Relaxed structures: BaAg2As2

A uniaxial stress strained BaAg2As2 along [100]. Positive strain is tensile. The atoms and the rest of the lattice relaxed, so that the only stress is the imposed one.

BaAg2As2 (I4/mmm), +1.5% uniaxial strain along [100], relaxed in PBEsol (GPAW):
{"group": "Immm", "cell": {"a": 4.494, "b": 4.554, "c": 11.132}, "sites": [["Ag", "4j", 0, 0.5, 0.2504], ["As", "4i", 0, 0, 0.3823], ["Ba", "2a", 0, 0, 0]]}

BaAg2As2 (I4/mmm), +3% uniaxial strain along [100], relaxed in PBEsol (GPAW):
{"group": "Immm", "cell": {"a": 4.505, "b": 4.622, "c": 11.007}, "sites": [["Ag", "4j", 0, 0.5, 0.2506], ["As", "4i", 0, 0, 0.3817], ["Ba", "2a", 0, 0, 0]]}

BaAg2As2 (I4/mmm), +4.5% uniaxial strain along [100], relaxed in PBEsol (GPAW):
{"group": "Immm", "cell": {"a": 4.517, "b": 4.689, "c": 10.884}, "sites": [["Ag", "4j", 0, 0.5, 0.2506], ["As", "4i", 0, 0, 0.381], ["Ba", "2a", 0, 0, 0]]}

BaAg2As2 (I4/mmm), +4.5% uniaxial strain along [100], other dimensions held, relaxed in PBEsol (GPAW):
{"group": "Immm", "cell": {"a": 4.487, "b": 4.689, "c": 11.25}, "sites": [["Ag", "4j", 0, 0.5, 0.2506], ["As", "4i", 0, 0, 0.3819], ["Ba", "2a", 0, 0, 0]]}
